Relaxed structures: InSb

In InSb, every Sb atom was replaced by P or As. Each began in the structure of InSb, and the atoms and the lattice relaxed within its symmetry.

InAs (P63mc), held on the lattice of InSb, relaxed in PBE (GPAW):
{"group": "P6_3mc", "cell": {"a": 4.662, "c": 7.67}, "sites": [["As", "2b", "1/3", "2/3", 0.6374], ["In", "2b", "1/3", "2/3", 0.0126]]}
